Relaxed structures: MgCdHg2Se4

In MgCdHg2Se4, one Se atom in 16 (next to 2 Cd and 2 Hg) was replaced by As or Bi. All runs used one cell of 32 atoms, in which the atoms and the lattice relaxed.

MgCdHg2Se4 (Pmm2), relaxed in PBE (VASP):
{"group": "Pmm2", "cell": {"a": 4.387, "b": 8.76, "c": 6.147}, "sites": [["Cd", "1d", 0.5, 0.5, 0.501], ["Hg", "2g", 0, 0.2454, 0.9998], ["Mg", "1c", 0.5, 0, 0.4985], ["Se", "1a", 0, 0, 0.2692], ["Se", "1b", 0, 0.5, 0.2496], ["Se", "2h", 0.5, 0.2437, 0.741]]}

As substituting for Se (next to 2 Cd and 2 Hg) in MgCdHg2Se4 (Pmm2), 1 in 16, relaxed in r2SCAN (VASP):
{"group": "Fmm2", "cell": {"a": 17.289, "b": 17.318, "c": 12.184}, "sites": [["As", "4a", 0, 0, 0.3869], ["Cd", "8d", 0.1248, 0, 0.9999], ["Cd", "8d", 0.1269, 0, 0.5031], ["Hg", "8c", 0, 0.1146, 0.2579], ["Hg", "8c", 0, 0.1282, 0.7488], ["Hg", "16e", 0.2468, 0.1281, 0.2487], ["Mg", "16e", 0.1237, 0.2499, 0.4974], ["Se", "4a", 0, 0, 0.8721], ["Se", "8b", 0.25, 0.25, 0.3844], ["Se", "8c", 0, 0.2487, 0.3804], ["Se", "8d", 0.2499, 0, 0.8727], ["Se", "16e", 0.1229, 0.1284, 0.1191], ["Se", "16e", 0.1264, 0.129, 0.6215]]}

As substituting for Se (next to 2 Cd and 2 Hg) in MgCdHg2Se4 (Pmm2), 1 in 16, relaxed in PBE (VASP):
{"group": "Fmm2", "cell": {"a": 17.495, "b": 17.499, "c": 12.326}, "sites": [["As", "4a", 0, 0, 0.1144], ["Cd", "8c", 0, 0.1247, 0.5001], ["Cd", "8c", 0, 0.1267, 0.9981], ["Hg", "8d", 0.116, 0, 0.2423], ["Hg", "8d", 0.1282, 0, 0.7512], ["Hg", "16e", 0.1279, 0.2474, 0.2514], ["Mg", "16e", 0.2499, 0.1239, 0.5023], ["Se", "4a", 0, 0, 0.6273], ["Se", "8b", 0.25, 0.25, 0.1157], ["Se", "8c", 0, 0.2496, 0.627], ["Se", "8d", 0.249, 0, 0.1187], ["Se", "16e", 0.1282, 0.1232, 0.3805], ["Se", "16e", 0.1287, 0.1261, 0.8788]]}

Bi substituting for Se (next to 2 Cd and 2 Hg) in MgCdHg2Se4 (Pmm2), 1 in 16, relaxed in r2SCAN (VASP):
{"group": "Fmm2", "cell": {"a": 17.412, "b": 17.414, "c": 12.259}, "sites": [["Bi", "4a", 0, 0, 0.3972], ["Cd", "8d", 0.1246, 0, 0.9976], ["Cd", "8d", 0.1417, 0, 0.5168], ["Hg", "8c", 0, 0.1185, 0.2475], ["Hg", "8c", 0, 0.1275, 0.7503], ["Hg", "16e", 0.2452, 0.1304, 0.2493], ["Mg", "16e", 0.1232, 0.2494, 0.4957], ["Se", "4a", 0, 0, 0.8721], ["Se", "8b", 0.25, 0.25, 0.3857], ["Se", "8c", 0, 0.2496, 0.3797], ["Se", "8d", 0.2482, 0, 0.8692], ["Se", "16e", 0.125, 0.1287, 0.115], ["Se", "16e", 0.1271, 0.1309, 0.6243]]}

Bi substituting for Se (next to 2 Cd and 2 Hg) in MgCdHg2Se4 (Pmm2), 1 in 16, relaxed in PBE (VASP):
{"group": "Fmm2", "cell": {"a": 17.593, "b": 17.651, "c": 12.395}, "sites": [["Bi", "4a", 0, 0, 0.1075], ["Cd", "8c", 0, 0.1242, 0.5013], ["Cd", "8c", 0, 0.1403, 0.9869], ["Hg", "8d", 0.1226, 0, 0.2523], ["Hg", "8d", 0.127, 0, 0.7501], ["Hg", "16e", 0.1298, 0.2468, 0.2508], ["Mg", "16e", 0.2498, 0.1239, 0.0036], ["Se", "4a", 0, 0, 0.6267], ["Se", "8b", 0.25, 0.25, 0.1147], ["Se", "8c", 0, 0.2472, 0.6298], ["Se", "8d", 0.2492, 0, 0.6184], ["Se", "16e", 0.1286, 0.1256, 0.3835], ["Se", "16e", 0.1302, 0.1265, 0.8767]]}
